Relaxed structures: TaMoSe4

One point defect at a time was put into TaMoSe4: Se vacancy (site 1 of 4); Se vacancy (site 2 of 4); Mo vacancy. The perfect cell has 36 atoms. Its lattice was held, and the atoms relaxed.

TaMoSe4 (Cm), relaxed in r2SCAN+rVV10:
{"group": "Cm", "cell": {"a": 12.954, "b": 3.388, "c": 5.88, "beta": 98.69}, "sites": [["Mo", "2a", 0.0004, 0.5, 0.5022], ["Se", "2a", 0.1279, 0, 0.3791], ["Se", "2a", 0.1303, 0.5, 0.8743], ["Se", "2a", 0.3703, 0, 0.7875], ["Se", "2a", 0.3726, 0.5, 0.2941], ["Ta", "2a", 0.0005, 0, 0.9968]]}

TaMoSe4 (Cm), relaxed in rVV10:
{"group": "Cm", "cell": {"a": 13.008, "b": 3.436, "c": 5.962, "beta": 98.73}, "sites": [["Mo", "2a", 0.0004, 0.5, 0.5011], ["Se", "2a", 0.1301, 0, 0.3795], ["Se", "2a", 0.1319, 0.5, 0.8743], ["Se", "2a", 0.3687, 0, 0.7872], ["Se", "2a", 0.3704, 0.5, 0.2934], ["Ta", "2a", 0.0005, 0, 0.9985]]}

A neutral Se vacancy (site 1 of 4) in TaMoSe4 (Cm), 36-atom cell, relaxed in r2SCAN+rVV10:
35
Lattice="5.6521 -5.0825 5.751 -5.6521 -5.0825 -5.751 7.3016 5.0825 -5.892" pbc="T T T"
Se 2.981 0.018 -9.467
Mo 1.24 -1.688 -8.717
Se 5.783 -3.388 -7.11
Se 5.796 0.021 -7.14
Se 5.796 3.367 -7.14
Se -0.678 -1.697 -7.006
Se 2.705 -1.655 -6.618
Ta 0.974 -3.388 -6.084
Ta 7.282 -5.073 -5.901
Ta 7.282 -1.704 -5.901
Ta 0.853 -0.014 -5.779
Se 5.429 1.694 -4.174
Se 5.389 -5.081 -4.149
Se 5.389 -1.696 -4.149
Se 1.746 -3.388 -3.726
Se 8.633 -1.712 -3.716
Se 8.639 1.694 -3.728
Se 2.228 -6.818 -3.605
Se 2.228 0.041 -3.605
Mo 6.878 -3.388 -2.957
Mo 6.892 -0.007 -2.966
Mo 0.445 -5.249 -2.816
Mo 0.445 -1.528 -2.816
Se 4.974 0.003 -1.255
Se 4.989 -3.388 -1.244
Se 8.357 -0.039 -0.867
Se 8.262 -3.388 -0.817
Se 1.779 -8.471 -0.731
Se 1.822 -5.12 -0.728
Se 1.822 -1.656 -0.728
Ta 0.024 -3.388 -0.06
Ta 6.505 -1.68 -0.029
Se 4.574 -5.084 1.667
Se 4.574 -1.693 1.667
Mo 6.069 -3.388 2.845

A neutral Se vacancy (site 1 of 4) in TaMoSe4 (Cm), 36-atom cell, relaxed in rVV10:
35
Lattice="5.6691 -5.1541 5.8252 -5.6691 -5.1541 -5.8252 7.3376 5.1541 -5.9819" pbc="T T T"
Se 3.027 0.021 -9.6
Mo 1.252 -1.715 -8.846
Se 5.803 0.026 -7.253
Se 5.803 3.41 -7.253
Se 5.795 -3.436 -7.218
Se -0.699 -1.723 -7.103
Se 2.742 -1.679 -6.711
Ta 0.981 -3.436 -6.165
Ta 7.318 -1.722 -5.992
Ta 0.86 -0.013 -5.86
Se 5.389 -5.151 -4.217
Se 5.389 -1.721 -4.217
Se 5.426 1.718 -4.243
Se 1.777 -3.436 -3.775
Se 8.696 -1.739 -3.775
Se 8.705 1.718 -3.784
Se 2.269 -6.914 -3.66
Se 2.269 0.042 -3.66
Mo 6.906 -3.436 -3.002
Mo 6.921 -0.003 -3.021
Mo 0.455 -5.328 -2.851
Mo 0.455 -1.544 -2.851
Se 4.981 -3.436 -1.27
Se 4.97 0.005 -1.277
Se 8.412 -0.039 -0.885
Se 8.317 -3.436 -0.835
Se 1.809 -8.59 -0.741
Se 1.859 -5.187 -0.733
Se 1.859 -1.685 -0.733
Ta 12.987 0.004 -0.166
Ta 0.025 -3.436 -0.053
Ta 6.529 -1.705 -0.035
Se 4.563 -5.164 1.684
Se 4.563 -1.708 1.684
Mo 6.092 -3.436 2.873

A neutral Se vacancy (site 2 of 4) in TaMoSe4 (Cm), 36-atom cell, relaxed in r2SCAN+rVV10:
35
Lattice="5.6521 -5.0825 5.751 -5.6521 -5.0825 -5.751 7.3016 5.0825 -5.892" pbc="T T T"
Mo 1.195 -1.866 -8.645
Se 5.728 -3.349 -7.177
Se 5.728 3.349 -7.177
Se 5.796 0 -7.104
Se -0.713 -1.731 -7.025
Se 2.624 -1.682 -6.594
Ta 7.272 -1.709 -5.86
Ta 7.272 1.709 -5.86
Ta 0.845 -3.408 -5.821
Se 5.348 -1.653 -4.152
Se 5.348 1.653 -4.152
Se 5.869 -5.083 -4.131
Se -1.062 -3.401 -4.098
Se 8.655 -1.693 -3.696
Se 8.655 1.693 -3.696
Se 2.18 -6.77 -3.619
Se 2.18 -3.395 -3.619
Se 2.15 0 -3.646
Mo 6.896 0 -2.976
Mo 0.419 -5.083 -2.89
Mo 6.847 -3.216 -2.894
Mo 0.416 -1.705 -2.893
Se 4.939 -3.351 -1.274
Se 4.971 0 -1.276
Se 8.277 -3.401 -0.843
Se 8.286 0 -0.809
Se 1.787 -8.473 -0.719
Se 1.752 -5.083 -0.719
Se 1.787 -1.692 -0.719
Ta 6.485 -5.083 -0.138
Ta 6.497 -1.674 -0.07
Se 4.604 -5.083 1.64
Se 4.59 -1.682 1.653
Mo 6.068 -3.377 2.858
Ta 5.602 -5.083 5.454

A neutral Se vacancy (site 2 of 4) in TaMoSe4 (Cm), 36-atom cell, relaxed in rVV10:
35
Lattice="5.6691 -5.1541 5.8252 -5.6691 -5.1541 -5.8252 7.3376 5.1541 -5.9819" pbc="T T T"
Mo 1.205 -1.899 -8.76
Se 5.738 -3.395 -7.285
Se 5.738 3.395 -7.285
Se 5.8 0 -7.212
Se -0.74 -1.748 -7.122
Se 2.671 -1.698 -6.69
Ta 0.855 -3.445 -5.907
Ta 7.308 -1.73 -5.947
Ta 7.308 1.73 -5.947
Se 5.887 -5.154 -4.191
Se -1.085 -3.452 -4.158
Se 5.347 -1.677 -4.222
Se 5.347 1.677 -4.222
Se 8.722 -1.725 -3.755
Se 8.722 1.725 -3.755
Se 2.217 -6.862 -3.674
Se 2.217 -3.446 -3.674
Se 2.194 0 -3.696
Mo 6.93 0 -3.032
Mo 0.424 -5.154 -2.924
Mo 6.874 -3.255 -2.935
Mo 0.424 -1.725 -2.941
Se 4.929 -3.406 -1.296
Se 4.975 0 -1.302
Se 8.34 -3.456 -0.865
Se 8.338 0 -0.828
Se 1.818 -8.594 -0.724
Se 1.787 -5.154 -0.727
Se 1.818 -1.715 -0.724
Ta 6.509 -5.154 -0.137
Ta 6.524 -1.709 -0.081
Se 4.593 -5.154 1.658
Se 4.584 -1.702 1.668
Mo 6.093 -3.429 2.885
Ta 5.62 -5.154 5.525

A neutral Mo vacancy in TaMoSe4 (Cm), 36-atom cell, relaxed in r2SCAN+rVV10:
35
Lattice="5.6521 -5.0825 5.751 -5.6521 -5.0825 -5.751 7.3016 5.0825 -5.892" pbc="T T T"
Se 2.85 -0.022 -9.495
Mo 1.255 -1.831 -8.741
Se 5.815 -3.388 -7.092
Se 5.779 0.04 -7.147
Se 5.779 3.348 -7.147
Se -0.653 -1.699 -7.042
Se 2.609 -1.685 -6.566
Ta 7.302 1.694 -5.879
Ta 0.829 -3.388 -5.734
Ta 0.786 -0.132 -5.593
Se 5.564 -5.113 -4.172
Se 5.564 -1.663 -4.172
Se 5.341 1.694 -4.204
Se -1.107 -3.388 -4.1
Se 8.502 -1.672 -3.744
Se 8.722 1.694 -3.731
Se 2.234 -6.775 -3.566
Se 2.219 -3.388 -3.616
Se 2.234 -0.002 -3.566
Mo 6.907 0.137 -2.99
Mo 0.418 -5.07 -2.94
Mo 0.418 -1.706 -2.94
Se 5.394 -3.388 -1.336
Se 4.999 0.005 -1.291
Se 7.818 -3.388 -1.01
Se 1.784 -8.471 -0.751
Se 1.829 -5.032 -0.792
Se 1.829 -1.744 -0.792
Se 8.261 -0.009 -0.815
Ta 0.033 -6.694 -0.11
Ta 0.033 -0.083 -0.11
Ta 6.438 -1.563 0.158
Se 4.484 -5.093 1.715
Se 4.484 -1.683 1.715
Mo 6.063 -3.388 2.824

A neutral Mo vacancy in TaMoSe4 (Cm), 36-atom cell, relaxed in rVV10:
35
Lattice="5.6691 -5.1541 5.8252 -5.6691 -5.1541 -5.8252 7.3376 5.1541 -5.9819" pbc="T T T"
Se 2.913 -0.03 -9.624
Mo 1.269 -1.852 -8.864
Se 5.788 0.039 -7.255
Se 5.788 3.397 -7.255
Se 5.824 -3.436 -7.191
Se -0.671 -1.724 -7.143
Se 2.652 -1.708 -6.659
Ta 7.339 1.718 -5.973
Ta 0.841 -3.436 -5.813
Ta 0.796 -0.132 -5.684
Se 5.342 1.718 -4.273
Se 5.546 -5.192 -4.239
Se -1.132 -3.436 -4.158
Se 5.546 -1.68 -4.239
Se 8.582 -1.688 -3.799
Se 8.783 1.718 -3.792
Se 2.261 -3.436 -3.665
Se 2.269 -6.874 -3.621
Se 2.269 0.002 -3.621
Mo 0.425 -5.143 -2.984
Mo 0.425 -1.729 -2.984
Mo 6.939 0.134 -3.039
Se 5.376 -3.436 -1.367
Se 4.998 0.006 -1.318
Se 7.886 -3.436 -1.029
Se 1.811 -8.59 -0.752
Se 1.861 -5.103 -0.804
Se 1.861 -1.769 -0.804
Se 8.321 -0.01 -0.834
Ta 0.031 -6.789 -0.096
Ta 0.031 -0.083 -0.096
Ta 6.465 -1.586 0.142
Se 4.479 -5.163 1.729
Se 4.479 -1.709 1.729
Mo 6.084 -3.436 2.861
